Computed properties of Hf2Ta2NbCN4 (Cm)

This crystal was modelled from Hf2Nb3CN4 (Cm; itself made from NbN by substitution) by replacing 66.7% of the Nb by Ta in an ordered pattern.

How was it computed?
VASP relaxed the cell in PBEsol, with PBE PAW potentials (C, N, Nb_sv, Hf_pv, Ta_pv), a 520 eV cutoff, Gaussian smearing of 0.1 eV. A copy was also relaxed with the machine-learned potential PET-OMat-S.

Computing times, on virtual CPUs of a shared server
Method | k-points | One run
PBEsol (VASP) | 10×10×10 | 3.3 min on 8 CPUs
PET-OMat-S | n/a | under 1 s on 1 CPU
One run is the wall time to compute the 10-atom cell from scratch, at fixed geometry with those k-points, plus any analysis of its bands, orbitals and charges, which differs between methods.

The formation energy's elemental references include diamond-cubic C. The density of states is a broadened average over interpolated bands, and can be 20% or more from the value at the Fermi level itself.

Where are the atoms?
The crystal is monoclinic (Cm). Its primitive cell in extended XYZ format, in Å:
10
Lattice="0 -3.1324 0 -2.5681 1.5662 -4.5458 5.1562 1.5662 -4.5252" pbc="T T T"
C 2.601 0 -9.047
N 2.546 1.566 -6.345
N 2.58 0 -3.676
N 0.065 0 -5.402
N -0.02 -1.566 -2.735
Ta -1.294 0 -3.738
Ta 1.274 -1.566 -4.421
Nb 1.301 0 -1.798
Hf 3.922 0 -5.469
Hf 1.26 0 -7.259

What does the calculation predict?
Method | Formation energy (eV/atom) | Volume per atom (Å³) | Bulk modulus (GPa) | Density of states within 0.4 eV of E_F (states/eV per atom)
PBEsol | −1.369 | 10.98 | n/a | 0.33
PET-OMat-S | −1.223 | 11.38 | 268 | n/a

It has no band gap in PBEsol, and the states at the Fermi level are mainly Ta d and Nb d.

What is known of its stability?
At 0 K, PET-OMat-S finds it unstable, with imaginary vibration in a supercell of 80 atoms (down to 83i cm⁻¹).